Relaxed structures: CuBS2

The amount of Pb in CuBS2 was varied, by putting it in place of one Cu atom in cells of 40 and 16 atoms. In each cell the atoms and the lattice relaxed.

Pb substituting for Cu in CuBS2 (I-42d), 10% Pb, spin-polarized, relaxed in r2SCAN:
{"group": "I-4", "cell": {"a": 11.413, "c": 8.96}, "sites": [["B", "2a", 0, 0, 0], ["B", "2d", 0, 0.5, 0.75], ["B", "8g", 0.0982, 0.2933, 0.5047], ["B", "8g", 0.0984, 0.8089, 0.2479], ["Cu", "2b", 0, 0, 0.5], ["Cu", "8g", 0.0975, 0.2978, 0.9965], ["Cu", "8g", 0.1052, 0.7954, 0.7554], ["Pb", "2c", 0, 0.5, 0.25], ["S", "8g", 0.0296, 0.1384, 0.1228], ["S", "8g", 0.0484, 0.699, 0.3965], ["S", "8g", 0.0627, 0.6245, 0.8782], ["S", "8g", 0.064, 0.1607, 0.6341], ["S", "8g", 0.2267, 0.738, 0.1262]]}

Pb substituting for Cu in CuBS2 (I-42d), 10% Pb, spin-polarized, relaxed in PBEsol:
{"group": "I-4", "cell": {"a": 11.285, "c": 8.947}, "sites": [["B", "2a", 0, 0, 0], ["B", "2d", 0, 0.5, 0.75], ["B", "8g", 0.0983, 0.8088, 0.2472], ["B", "8g", 0.0988, 0.2936, 0.5046], ["Cu", "2b", 0, 0, 0.5], ["Cu", "8g", 0.0972, 0.2979, 0.9968], ["Cu", "8g", 0.1051, 0.7953, 0.7552], ["Pb", "2c", 0, 0.5, 0.25], ["S", "8g", 0.0309, 0.1388, 0.1229], ["S", "8g", 0.0493, 0.6993, 0.398], ["S", "8g", 0.0623, 0.6255, 0.8781], ["S", "8g", 0.0633, 0.1602, 0.6337], ["S", "8g", 0.2272, 0.7388, 0.1262]]}

Pb substituting for Cu in CuBS2 (I-42d), 10% Pb, spin-polarized, relaxed in r2SCAN+rVV10:
{"group": "I-4", "cell": {"a": 11.38, "c": 8.927}, "sites": [["B", "2a", 0, 0, 0], ["B", "2d", 0, 0.5, 0.75], ["B", "8g", 0.0982, 0.2933, 0.5047], ["B", "8g", 0.0983, 0.8088, 0.2476], ["Cu", "2b", 0, 0, 0.5], ["Cu", "8g", 0.0974, 0.298, 0.9966], ["Cu", "8g", 0.1052, 0.7953, 0.7556], ["Pb", "2c", 0, 0.5, 0.25], ["S", "8g", 0.0299, 0.1386, 0.1227], ["S", "8g", 0.0487, 0.699, 0.3967], ["S", "8g", 0.0626, 0.6247, 0.8783], ["S", "8g", 0.0638, 0.1606, 0.6342], ["S", "8g", 0.2269, 0.7381, 0.1262]]}

Pb substituting for Cu in CuBS2 (I-42d), 25% Pb, relaxed in r2SCAN:
16
Lattice="2.6532 2.661 4.3521 -2.6532 -2.661 4.3521 5.3461 -5.362 0" pbc="T T T"
S 1.826 -1.2 0.833
S 3.668 -4.038 1.163
B 2.683 -5.352 2.228
Pb 0.01 -2.671 2.195
Cu 5.336 -2.691 2.243
S 4.014 -1.012 3.227
S 1.313 0.992 3.227
S 3.848 -6.206 3.455
S 1.518 -4.498 3.455
B 5.276 -5.286 4.355
Cu 2.829 -2.65 4.351
Cu 7.843 -2.732 4.351
B 5.396 -0.096 4.355
S 0.847 -1.481 5.185
S 4.351 -4.005 5.515
B 0.01 -2.671 6.438

Pb substituting for Cu in CuBS2 (I-42d), 25% Pb, relaxed in PBEsol:
16
Lattice="2.6143 2.629 4.3483 -2.6143 -2.629 4.3483 5.2634 -5.2932 0" pbc="T T T"
S 1.792 -1.173 0.822
S 3.63 -3.988 1.159
B 2.64 -5.284 2.218
Cu 5.255 -2.655 2.222
Pb 0.009 -2.638 2.192
S 3.952 -1.017 3.224
S 1.294 0.999 3.224
S 3.776 -6.137 3.464
S 1.505 -4.432 3.464
B 5.201 -5.214 4.349
B 5.308 -0.097 4.349
Cu 7.747 -2.701 4.354
Cu 2.762 -2.61 4.354
S 0.84 -1.474 5.171
S 4.265 -3.951 5.507
B 0.009 -2.638 6.455

Pb substituting for Cu in CuBS2 (I-42d), 25% Pb, relaxed in r2SCAN+rVV10:
16
Lattice="2.647 2.6583 4.328 -2.647 -2.6583 4.328 5.3223 -5.3451 0" pbc="T T T"
S 1.814 -1.19 0.826
S 3.653 -4.026 1.157
B 2.668 -5.338 2.214
Pb 0.007 -2.665 2.178
Cu 5.315 -2.68 2.223
S 3.997 -1.01 3.209
S 1.311 0.996 3.209
S 3.828 -6.191 3.44
S 1.508 -4.484 3.44
B 5.257 -5.269 4.33
Cu 7.821 -2.721 4.332
Cu 2.809 -2.639 4.332
B 5.373 -0.09 4.33
S 0.848 -1.482 5.154
S 4.331 -3.992 5.485
B 0.007 -2.665 6.408
